Relaxed structures: Y3AlO6

One point defect at a time was put into Y3AlO6: O vacancy (next to 1 Al); Y vacancy; Li interstitial. The perfect cell has 40 atoms. Its lattice was held, and the atoms relaxed.

Y3AlO6 (R-3), relaxed in r2SCAN:
{"group": "R-3", "cell": {"a": 9.245, "c": 10.576}, "sites": [["Al", "3a", 0, 0, 0], ["Al", "3b", 0, 0, 0.5], ["O", "18f", 0.0273, 0.1809, 0.8911], ["O", "18f", 0.0285, 0.1955, 0.4033], ["Y", "18f", 0.042, 0.2681, 0.2023]]}

Y3AlO6 (R-3), relaxed in PBEsol:
{"group": "R-3", "cell": {"a": 9.21, "c": 10.531}, "sites": [["Al", "3a", 0, 0, 0], ["Al", "3b", 0, 0, 0.5], ["O", "18f", 0.0274, 0.1815, 0.8905], ["O", "18f", 0.0286, 0.1966, 0.4034], ["Y", "18f", 0.0419, 0.2682, 0.2023]]}

A neutral O vacancy (next to 1 Al) in Y3AlO6 (R-3), 40-atom cell, relaxed in r2SCAN:
39
Lattice="0 -5.3378 -7.0505 4.6227 -2.6689 7.0505 -4.6227 -2.6689 7.0505" pbc="T T T"
O -1.03 -6.683 -2.783
O 1.678 -5.564 -2.77
O -0.643 -3.771 -2.793
Al -0.004 -5.335 -1.763
O 0.641 -6.903 -0.737
O -1.679 -5.113 -0.748
O 1.022 -3.989 -0.74
Al 0.013 -0.018 0.016
O 3.08 -7.801 1.159
O -3.648 -6.788 1.164
O 0.592 -1.451 1.155
Y 0.856 -7.486 1.385
Y -2.28 -5.006 1.378
Y 1.433 -3.528 1.389
Y 3.774 -5.864 2.121
Y -1.432 -1.818 2.147
Y -2.324 -8.347 2.16
O -0.956 -6.568 2.372
O 1.55 -5.559 2.378
O -0.581 -3.894 2.371
Al 0.002 -5.34 3.523
O 0.575 -6.792 4.688
O -1.554 -5.112 4.664
O 0.958 -4.116 4.687
Y 1.425 -8.863 4.902
Y -3.782 -4.806 4.899
Y 2.337 -2.327 4.914
Y -1.451 -7.112 5.668
Y 2.283 -5.674 5.662
Y -0.852 -3.187 5.666
O 3.659 -3.887 5.894
O -3.085 -2.878 5.89
O -1.038 -6.668 7.781
O 1.681 -5.567 7.788
O -0.64 -3.774 7.794
Al 0.003 -5.338 8.812
O 0.639 -6.904 9.822
O -1.681 -5.118 9.842
O 1.041 -4.003 9.833

A neutral O vacancy (next to 1 Al) in Y3AlO6 (R-3), 40-atom cell, relaxed in PBEsol:
39
Lattice="0 -5.3171 -7.021 4.6048 -2.6586 7.021 -4.6048 -2.6586 7.021" pbc="T T T"
O -1.03 -6.665 -2.772
O 1.689 -5.547 -2.754
O -0.642 -3.75 -2.781
Al -0.002 -5.315 -1.755
O 0.643 -6.887 -0.737
O -1.68 -5.093 -0.745
O 1.026 -3.967 -0.737
O 3.061 -7.766 1.163
O -3.629 -6.756 1.17
O 0.59 -1.447 1.151
Y 0.852 -7.456 1.379
Y -2.273 -4.986 1.374
Y 1.425 -3.512 1.383
Y 3.759 -5.84 2.112
Y -1.424 -1.809 2.134
Y -2.316 -8.313 2.151
O -0.956 -6.545 2.356
O 1.548 -5.538 2.363
O -0.58 -3.873 2.357
Al 0.001 -5.321 3.509
O 0.572 -6.775 4.676
O -1.551 -5.095 4.654
O 0.956 -4.1 4.676
Y 1.428 -8.829 4.878
Y -3.768 -4.787 4.88
Y 2.324 -2.325 4.892
Y -1.444 -7.086 5.648
Y 2.276 -5.654 5.639
Y -0.85 -3.176 5.643
O 3.64 -3.877 5.859
O -3.068 -2.867 5.852
Al -4.598 -2.661 7.027
O -1.04 -6.648 7.749
O 1.685 -5.546 7.756
O -0.643 -3.75 7.762
Al 0.004 -5.317 8.777
O 0.64 -6.885 9.782
O -1.686 -5.097 9.801
O 1.043 -3.979 9.791

A neutral Y vacancy in Y3AlO6 (R-3), 40-atom cell, spin-polarized, relaxed in r2SCAN:
39
Lattice="0 -5.3378 -7.0505 4.6227 -2.6689 7.0505 -4.6227 -2.6689 7.0505" pbc="T T T"
O -0.877 -6.383 -2.878
O 1.726 -5.507 -2.753
O -0.622 -3.731 -2.746
Al 0.052 -5.228 -1.692
O 0.641 -6.755 -0.719
O -1.655 -5.064 -0.714
O 1.1 -3.913 -0.744
O 3.026 -7.823 1.149
O -3.715 -6.756 1.158
O 0.556 -1.45 1.171
Y 0.793 -7.565 1.34
Y -2.289 -5.008 1.379
Y 1.461 -3.517 1.374
Y -1.428 -1.857 2.122
Y -2.451 -8.285 2.176
Y 3.738 -5.9 2.168
O -0.978 -6.588 2.348
O 1.511 -5.63 2.259
O -0.564 -3.907 2.258
Al 0.057 -5.332 3.457
O -1.534 -5.227 4.438
O 1.063 -4.169 4.472
O 0.615 -6.834 4.666
Y 1.517 -8.938 4.99
Y -3.714 -4.713 4.959
Y 2.193 -2.323 4.958
Y -1.358 -7.169 5.685
Y 2.26 -5.664 5.658
O -0.633 -9.235 5.899
O 3.585 -3.888 5.907
O -3.197 -2.871 5.927
Al 4.558 -2.667 7.034
O -1.013 -6.744 7.844
O 1.643 -5.568 7.798
O -0.779 -3.959 8.04
Al 0.066 -5.442 8.881
O -1.635 -5.063 9.841
O 0.65 -6.927 9.865
O 1.106 -4.053 9.891

A neutral Y vacancy in Y3AlO6 (R-3), 40-atom cell, spin-polarized, relaxed in PBEsol:
39
Lattice="0 -5.3171 -7.021 4.6048 -2.6586 7.021 -4.6048 -2.6586 7.021" pbc="T T T"
O -0.935 -6.339 -2.903
O 1.725 -5.501 -2.752
O -0.605 -3.663 -2.707
Al 0.029 -5.234 -1.722
O 0.676 -6.734 -0.725
O -1.655 -5.04 -0.71
O 1.089 -3.918 -0.733
Al 4.532 -7.972 0.014
O 3.015 -7.781 1.15
O -3.704 -6.738 1.179
O 0.564 -1.457 1.153
Y 0.781 -7.548 1.316
Y -2.288 -4.994 1.382
Y 1.435 -3.527 1.384
Y -1.414 -1.835 2.15
Y -2.412 -8.268 2.157
Y 3.72 -5.876 2.186
O -0.963 -6.579 2.285
O 1.5 -5.618 2.268
O -0.583 -3.894 2.273
Al 0.002 -5.325 3.469
O 1.114 -4.155 4.41
O -1.549 -5.237 4.489
O 0.617 -6.799 4.661
Y 1.542 -8.853 4.93
Y -3.654 -4.718 4.928
Y 2.208 -2.313 4.923
Y -1.372 -7.123 5.66
Y 2.272 -5.63 5.651
O -0.596 -9.201 5.849
O 3.583 -3.86 5.887
O -3.206 -2.82 5.891
O -1.029 -6.732 7.819
O 1.647 -5.55 7.767
O -0.746 -3.912 7.993
Al 0.05 -5.41 8.83
O 0.647 -6.904 9.823
O -1.667 -5.072 9.804
O 1.084 -4.035 9.84

A neutral Li interstitial in Y3AlO6 (R-3), 40-atom cell, spin-polarized, relaxed in r2SCAN:
{"group": "R3", "cell": {"a": 9.245, "c": 21.151}, "sites": [["Al", "3a", 0, 0, 0.0042], ["Al", "3a", 0, 0, 0.2565], ["Al", "3a", 0, 0, 0.4983], ["Al", "3a", 0, 0, 0.7471], ["Li", "3a", 0, 0, 0.1451], ["O", "9b", 0.0238, 0.1903, 0.7967], ["O", "9b", 0.0256, 0.1934, 0.2979], ["O", "9b", 0.0272, 0.1815, 0.552], ["O", "9b", 0.0273, 0.1759, 0.062], ["O", "9b", 0.173, 0.7003, 0.3655], ["O", "9b", 0.1732, 0.6963, 0.8651], ["O", "9b", 0.1771, 0.1548, 0.4438], ["O", "9b", 0.1788, 0.6928, 0.6167], ["Y", "9b", 0.0356, 0.2669, 0.3981], ["Y", "9b", 0.0411, 0.2639, 0.8981], ["Y", "9b", 0.0924, 0.7138, 0.7655], ["Y", "9b", 0.1087, 0.7106, 0.2653]]}

A neutral Li interstitial in Y3AlO6 (R-3), 40-atom cell, spin-polarized, relaxed in PBEsol:
{"group": "R3", "cell": {"a": 9.21, "c": 21.063}, "sites": [["Al", "3a", 0, 0, 0.0042], ["Al", "3a", 0, 0, 0.2564], ["Al", "3a", 0, 0, 0.4984], ["Al", "3a", 0, 0, 0.7471], ["Li", "3a", 0, 0, 0.1444], ["O", "9b", 0.0235, 0.1912, 0.7967], ["O", "9b", 0.0256, 0.195, 0.2978], ["O", "9b", 0.0276, 0.1822, 0.5524], ["O", "9b", 0.0276, 0.1763, 0.0625], ["O", "9b", 0.1723, 0.6967, 0.8652], ["O", "9b", 0.1723, 0.7008, 0.3654], ["O", "9b", 0.1775, 0.1552, 0.4435], ["O", "9b", 0.1784, 0.693, 0.6165], ["Y", "9b", 0.0354, 0.2667, 0.398], ["Y", "9b", 0.0409, 0.2637, 0.8981], ["Y", "9b", 0.0921, 0.714, 0.7656], ["Y", "9b", 0.1084, 0.7108, 0.2653]]}
